Computed properties of Sr2CuSb2O8 (C2/m)

Sr2CuSb2O8 was built from Sr2CuP2O8 (C2/m) by replacing P by Sb.

How was it computed?
VASP relaxed the cell in r2SCAN, with PBE PAW potentials (O, Cu, Sr_sv, Sb), a 520 eV cutoff, Gaussian smearing of 0.02 eV. A copy was also relaxed with PBEsol (VASP) and the machine-learned potential MACE-MPA-0.

Computing times, on virtual CPUs of a shared Intel Xeon server
Method | k-points | One run
r2SCAN (VASP) | 6×6×4 | not given
PBEsol (VASP) | 6×6×4 | not given
rSCAN (VASP) | 6×6×4 | not given
HLE17 (VASP) | 6×6×4 | not given
MACE-MPA-0 | n/a | under 1 s on 1 CPU
PBEsol+DMFT (w2dynamics) | 6×6×6 | 20 min on 8 CPUs
One run is the wall time to compute the 13-atom cell from scratch, at fixed geometry with those k-points, plus any analysis of its bands, orbitals and charges, which differs between methods. DMFT's k-points and times are for primitive cells, which can have fewer atoms, and one run covers its bands and all the iterations of its loop.

A machine-learned potential finds that this structure, once disturbed, distorts and gains at least 151 meV per atom. Optical values are for the mean permittivity over polarisations, from direct transitions, broadened by 0.1 eV or more, and lack excitons, local fields and phonons. They have a k-mesh of their own (8×8×6), which can leave them a few per cent off. In tests on transparent crystals, the index at 589 nm was typically 11% too high in PBEsol and 6% too high in r2SCAN.

What does the calculation predict?
Property | Method and value
Formation energy (eV/atom) | r2SCAN gives −1.839, PBEsol gives −1.701, MACE-MPA-0 gives −1.823
Volume per atom (Å³) | r2SCAN gives 17.11, PBEsol gives 16.96, MACE-MPA-0 gives 17.84
Reflectance at 589 nm (%) | r2SCAN gives 11.8, PBEsol gives 14.5
Refractive index at 589 nm | r2SCAN gives 2.03, PBEsol gives 2.19

It has no band gap in r2SCAN. Dynamical mean-field theory (PBEsol+DMFT in w2dynamics; U = 9.4 eV and J = 0.98 eV on Cu d; a static U of 8 eV on O p and 2 eV on Sb p) describes the paramagnet at 600 K. Such results depend on U and J, and a gap is typically 0.6 eV off. The paramagnet is an insulator, whose states are 39% Cu d just below the gap and 49% just above. It has a gap of about 2.9 eV and unscreened d moments of up to 0.8 μB.

What is known of its stability?
At 0 K, MACE-MPA-0 finds it unstable, with imaginary vibration at the zone centre (down to 83i cm⁻¹).

Where are the atoms?
The crystal is monoclinic (C2/m). Its primitive cell in POSCAR format:
Sr2CuSb2O8
1.0
6.1547 -2.7207 -0.4568
6.1547 2.7207 -0.4568
-2.4953 0 6.8253
O Sb Cu Sr
8 2 1 2
Direct
0.1854 0.1854 0.6092
0.8146 0.8146 0.3908
0.4439 0.4439 0.6265
0.5561 0.5561 0.3735
0.888 0.3623 0.043
0.112 0.6377 0.957
0.6377 0.112 0.957
0.3623 0.888 0.043
0.3486 0.3486 0.7681
0.6514 0.6514 0.2319
0 0 0
0.3424 0.3424 0.2532
0.6576 0.6576 0.7468